Computed properties of V2SbAsS6 (Cm)

This crystal was modelled from V2PAsS6 (Cm; itself made from VPS3 by substitution) by replacing P by Sb.

VASP relaxed the cell in PBE+D3(BJ), with PBE PAW potentials (S, V_sv, As, Sb), a 500 eV cutoff, Gaussian smearing of 0.1 eV. That geometry also served for LDA (GPAW).

Computing times, on virtual CPUs of a shared server
Method | k-points | One run
PBE+D3(BJ) (VASP) | 7×7×5 | not given
LDA (GPAW) | 7×7×5 | 3.3 min on 8 CPUs
One run is the wall time to compute the 10-atom cell from scratch, at fixed geometry with those k-points, plus any analysis of its bands, orbitals and charges, which differs between methods.

A machine-learned potential finds that this structure, once disturbed, distorts and gains at least 82 meV per atom. The density of states is a broadened average over interpolated bands, and can be 20% or more from the value at the Fermi level itself. The formation energy's elemental references include the S8 molecule. Bulk V2SbAsS6 was computed with parallel spins. At its relaxed geometry under PBE+D3(BJ), one antiparallel start ends about 110 meV per magnetic atom higher, and no other order was tried.

The crystal is monoclinic (Cm). Its primitive cell in POSCAR format:
V2SbAsS6
1.0
3.1129 -5.4109 -0.0601
3.1129 5.4109 -0.0601
-2.2083 0 6.1608
Sb S V As
1 6 2 1
Direct
0.9359 0.9359 0.8606
0.6955 0.6955 0.209
0.2773 0.2773 0.7557
0.4671 0.082 0.2139
0.082 0.4671 0.2139
0.5282 0.9009 0.7334
0.9009 0.5282 0.7334
0.3274 0.6694 0.9906
0.6694 0.3274 0.9906
0.1163 0.1163 0.299

Method | Formation energy (eV/atom) | Spin moment per atom (μB) | Volume per atom (Å³) | Density of states at E_F (states/eV per atom)
PBE+D3(BJ) | −0.483 | 0.40 | 20.61 | 0.53
LDA | n/a | 0.40 | n/a | 0.60

It has no band gap in PBE+D3(BJ), and the states at the Fermi level are mainly V d.